Relaxed structures: Mn2PtNi5

A uniaxial stress strained Mn2PtNi5 along [100]. Positive strain is tensile. The atoms and the rest of the lattice relaxed, so that the only stress is the imposed one.

Mn2PtNi5 (Pmmm), -1% uniaxial strain along [100], spin-polarized, relaxed in PBEsol (Quantum ESPRESSO):
{"group": "Pmmm", "cell": {"a": 3.541, "b": 3.602, "c": 7.156}, "sites": [["Mn", "2q", 0, 0, 0.2608], ["Ni", "1d", 0.5, 0, 0.5], ["Ni", "1e", 0, 0.5, 0], ["Ni", "1g", 0, 0.5, 0.5], ["Ni", "2t", 0.5, 0.5, 0.259], ["Pt", "1b", 0.5, 0, 0]]}

Mn2PtNi5 (Pmmm), +1% uniaxial strain along [100], spin-polarized, relaxed in PBEsol (Quantum ESPRESSO):
{"group": "Pmmm", "cell": {"a": 3.579, "b": 3.612, "c": 7.1}, "sites": [["Mn", "2q", 0, 0, 0.2603], ["Ni", "1b", 0.5, 0, 0], ["Ni", "1d", 0.5, 0, 0.5], ["Ni", "1g", 0, 0.5, 0.5], ["Ni", "2t", 0.5, 0.5, 0.2598], ["Pt", "1e", 0, 0.5, 0]]}

Mn2PtNi5 (Pmmm), +2% uniaxial strain along [100], spin-polarized, relaxed in PBEsol (Quantum ESPRESSO):
{"group": "Pmmm", "cell": {"a": 3.568, "b": 3.648, "c": 7.073}, "sites": [["Mn", "2q", 0, 0, 0.26], ["Ni", "1b", 0.5, 0, 0], ["Ni", "1d", 0.5, 0, 0.5], ["Ni", "1g", 0, 0.5, 0.5], ["Ni", "2t", 0.5, 0.5, 0.2602], ["Pt", "1e", 0, 0.5, 0]]}

Mn2PtNi5 (Pmmm), +2% uniaxial strain along [100], other dimensions held, spin-polarized, relaxed in PBEsol (Quantum ESPRESSO):
{"group": "Pmmm", "cell": {"a": 3.59, "b": 3.648, "c": 7.128}, "sites": [["Mn", "2q", 0, 0, 0.2599], ["Ni", "1b", 0.5, 0, 0], ["Ni", "1d", 0.5, 0, 0.5], ["Ni", "1g", 0, 0.5, 0.5], ["Ni", "2t", 0.5, 0.5, 0.2598], ["Pt", "1e", 0, 0.5, 0]]}
